Relaxed structures: ScZrIn

In ScZrIn, every Sc atom was replaced by Ti or Y. Each began in the structure of ScZrIn, and the atoms and the lattice relaxed within its symmetry.

ScZrIn (P63/mmc), relaxed in MS1 (VASP):
{"group": "P6_3/mmc", "cell": {"a": 5.05, "c": 6.139}, "sites": [["In", "2d", "1/3", "2/3", 0.75], ["Sc", "2c", "1/3", "2/3", 0.25], ["Zr", "2a", 0, 0, 0]]}

TiZrIn (P63/mmc), relaxed in PBEsol (our DFT code):
{"group": "P6_3/mmc", "cell": {"a": 4.823, "c": 5.859}, "sites": [["In", "2d", "1/3", "2/3", 0.75], ["Ti", "2c", "1/3", "2/3", 0.25], ["Zr", "2a", 0, 0, 0]]}

TiZrIn (P63/mmc), relaxed in MS1 (VASP):
{"group": "P6_3/mmc", "cell": {"a": 4.867, "c": 5.917}, "sites": [["In", "2d", "1/3", "2/3", 0.75], ["Ti", "2c", "1/3", "2/3", 0.25], ["Zr", "2a", 0, 0, 0]]}

TiZrIn (P63/mmc), relaxed in HSE06 (our DFT code):
{"group": "P6_3/mmc", "cell": {"a": 4.848, "c": 5.953}, "sites": [["In", "2d", "1/3", "2/3", 0.75], ["Ti", "2c", "1/3", "2/3", 0.25], ["Zr", "2a", 0, 0, 0]]}

YZrIn (P63/mmc), unstable to distortion according to a learned potential, relaxed in PBEsol (our DFT code):
{"group": "P6_3/mmc", "cell": {"a": 5.207, "c": 6.198}, "sites": [["In", "2d", "1/3", "2/3", 0.75], ["Y", "2c", "1/3", "2/3", 0.25], ["Zr", "2a", 0, 0, 0]]}

YZrIn (P63/mmc), unstable to distortion according to a learned potential, relaxed in MS1 (VASP):
{"group": "P6_3/mmc", "cell": {"a": 5.278, "c": 6.271}, "sites": [["In", "2d", "1/3", "2/3", 0.75], ["Y", "2c", "1/3", "2/3", 0.25], ["Zr", "2a", 0, 0, 0]]}

YZrIn (P63/mmc), unstable to distortion according to a learned potential, relaxed in HSE06 (our DFT code):
{"group": "P6_3/mmc", "cell": {"a": 5.263, "c": 6.303}, "sites": [["In", "2d", "1/3", "2/3", 0.75], ["Y", "2c", "1/3", "2/3", 0.25], ["Zr", "2a", 0, 0, 0]]}

YZrIn (P63/mmc), held on the lattice of ScZrIn, relaxed in r2SCAN (our DFT code):
{"group": "P6_3/mmc", "cell": {"a": 5.037, "c": 6.157}, "sites": [["In", "2d", "1/3", "2/3", 0.75], ["Y", "2c", "1/3", "2/3", 0.25], ["Zr", "2a", 0, 0, 0]]}

YZrIn (P63/mmc), held on the lattice of ScZrIn, relaxed in PBEsol (our DFT code):
{"group": "P6_3/mmc", "cell": {"a": 4.99, "c": 6.054}, "sites": [["In", "2d", "1/3", "2/3", 0.75], ["Y", "2c", "1/3", "2/3", 0.25], ["Zr", "2a", 0, 0, 0]]}

YZrIn (P63/mmc), held on the lattice of ScZrIn, relaxed in MS1 (VASP):
{"group": "P6_3/mmc", "cell": {"a": 5.05, "c": 6.139}, "sites": [["In", "2d", "1/3", "2/3", 0.75], ["Y", "2c", "1/3", "2/3", 0.25], ["Zr", "2a", 0, 0, 0]]}

YZrIn (P63/mmc), held on the lattice of ScZrIn, relaxed in HSE06 (our DFT code):
{"group": "P6_3/mmc", "cell": {"a": 5.028, "c": 6.184}, "sites": [["In", "2d", "1/3", "2/3", 0.75], ["Y", "2c", "1/3", "2/3", 0.25], ["Zr", "2a", 0, 0, 0]]}
